Orthorhombic Ta5VPd4 from first principles

This crystal was derived from Ta3Pd2 (I4/mmm) by replacing 16.7% of the Ta by V in an ordered pattern.

How was it computed?
The DFT code relaxed the cell in r2SCAN, with the DFT code's soft PAW datasets, plane waves to 500 eV, Gaussian smearing of 0.1 eV. A copy was also relaxed with PBEsol and the machine-learned potential PET-MAD-S 1.6.

Computing times, on virtual CPUs of a shared AMD EPYC server
Method | k-points | One run
r2SCAN | 7×7×7 | 93 s on 1 CPU
PBEsol | 7×7×7 | 59 s on 1 CPU
r2SCAN+SOC | 7×7×7 | 92 s on 4 CPUs
PET-MAD-S 1.6 | n/a | under 1 s on 1 CPU
One run is the wall time to compute the 10-atom cell from scratch, at fixed geometry with those k-points, plus any analysis of its bands, orbitals and charges, which differs between methods.

The density of states is a broadened average over interpolated bands, and can be 20% or more from the value at the Fermi level itself.

Where are the atoms?
The crystal is orthorhombic (Cmmm). Its primitive cell in POSCAR format:
Ta5VPd4
1.0
-3.2396 3.2396 0
-3.2403 -3.2403 0
-1.6201 -1.6201 7.74
Pd V Ta
4 1 5
Direct
0 0.804 0.392
0.5 0.3022 0.3957
0.5 0.6978 0.6043
0 0.196 0.608
0 0 0
0.5 0.5 0
0 0.6038 0.7925
0.5 0.1035 0.793
0.5 0.8965 0.207
0 0.3962 0.2075

What is known of its stability?
At 0 K, r2SCAN finds no imaginary vibration at the zone centre.

What does the calculation predict?
Property | r2SCAN | PBEsol | PET-MAD-S 1.6
Formation energy (eV/atom) | −0.292 | −0.289 | −0.264
Volume per atom (Å³) | 16.25 | 15.95 | 16.28
Bulk modulus (GPa) | n/a | 215 | 179
Density of states within 0.4 eV of E_F (states/eV per atom) | 0.74 | 0.77 | n/a
Shear modulus (GPa) | n/a | 65 | 50
Debye temperature from elasticity (K) | n/a | 283 | 250

It has no band gap in r2SCAN, and the states at the Fermi level are mainly Ta d and V d.